Relaxed structures: PtNiGeSi

A uniaxial stress strained PtNiGeSi along [100]. Positive strain is tensile. Indices refer to the conventional cell of the ordered crystal (P21/m). The atoms and the rest of the lattice relaxed, so that the only stress is the imposed one.

PtNiGeSi (P21/m), +1% uniaxial strain along [100], relaxed in PBE (VASP):
{"group": "P2_1/m", "cell": {"a": 5.43, "b": 3.556, "c": 6.078, "beta": 90.09}, "sites": [["Ge", "2e", 0.2118, 0.75, 0.5819], ["Ni", "2e", 0.5, 0.75, 0.2865], ["Pt", "2e", 0.0046, 0.75, 0.1894], ["Si", "2e", 0.3288, 0.25, 0.0799]]}

PtNiGeSi (P21/m), +2% uniaxial strain along [100], relaxed in PBE (VASP):
{"group": "P2_1/m", "cell": {"a": 5.484, "b": 3.539, "c": 6.064, "beta": 90.15}, "sites": [["Ge", "2e", 0.2111, 0.75, 0.5814], ["Ni", "2e", 0.4996, 0.75, 0.2876], ["Pt", "2e", 0.0045, 0.75, 0.1894], ["Si", "2e", 0.3286, 0.25, 0.0791]]}

PtNiGeSi (P21/m), +3% uniaxial strain along [100], relaxed in PBE (VASP):
{"group": "P2_1/m", "cell": {"a": 5.538, "b": 3.523, "c": 6.052, "beta": 90.21}, "sites": [["Ge", "2e", 0.2105, 0.75, 0.5808], ["Ni", "2e", 0.4992, 0.75, 0.2886], ["Pt", "2e", 0.0044, 0.75, 0.1894], ["Si", "2e", 0.3284, 0.25, 0.0783]]}

PtNiGeSi (P21/m), +3% uniaxial strain along [100], other dimensions held, relaxed in PBE (VASP):
{"group": "P2_1/m", "cell": {"a": 5.538, "b": 3.574, "c": 6.093, "beta": 90.03}, "sites": [["Ge", "2e", 0.2115, 0.75, 0.5821], ["Ni", "2e", 0.4976, 0.75, 0.2856], ["Pt", "2e", 0.0031, 0.75, 0.1896], ["Si", "2e", 0.3262, 0.25, 0.0794]]}
